La2ScAlO6 (P21/c)

This crystal was built from La2ScInO6 (P21/c; itself made from GdScO3 by substitution) by replacing In by Al.

The geometry is from PBEsol (420 eV cutoff) under symmetry constraints. Single-point runs followed with the hybrid r2SCANh. Values from the machine-learned potential MACE-MPA-0 follow a separate relaxation.

Computing times, on virtual CPUs of a shared Intel Xeon (Granite Rapids) server
Method | k-points | One run
PBEsol | 4×4×3 | 86 s on 1 CPU
r2SCANh | 3×2×2 | 11 min on 2 CPUs
MACE-MPA-0 | n/a | under 1 s on 1 CPU
One run is the wall time to compute the 20-atom cell from scratch, at fixed geometry with those k-points, plus any analysis of its bands, orbitals and charges, which differs between methods.

The r2SCANh k-mesh misses a band edge, which was reached by a step of 0.10 eV along the PBEsol bands.

Property | Method and value
Band gap (eV) | PBEsol gives 4.27, r2SCANh gives 5.93
Formation energy (eV/atom) | PBEsol gives −3.490, MACE-MPA-0 gives −3.564
Volume per atom (Å³) | PBEsol gives 11.93, MACE-MPA-0 gives 12.29
Bulk modulus (GPa) | PBEsol gives 176, MACE-MPA-0 gives 173
Harmonic-mean electron mass (m_e) | PBEsol gives 2.345
Shear modulus (GPa) | PBEsol gives 93, MACE-MPA-0 gives 91

In PBEsol the gap is nearly direct; the valence edge is mainly O p; the conduction edge is mainly La f and Sc d.

At 0 K, PBEsol finds no imaginary vibration at the zone centre.

data_La2ScAlO6
_symmetry_space_group_name_H-M 'P21/c'
_symmetry_Int_Tables_number 14
_cell_length_a 5.525
_cell_length_b 5.529
_cell_length_c 9.543
_cell_angle_alpha 90
_cell_angle_beta 125.09
_cell_angle_gamma 90
loop_
_atom_site_label
_atom_site_fract_x
_atom_site_fract_y
_atom_site_fract_z
O1 0.272 0.2109 0.0405
O2 0.3314 0.7284 0.041
O3 0.1839 0.514 0.2601
Sc1 0 0 0.5
Al1 0.5 0 0
La1 0.7421 0.4729 0.2491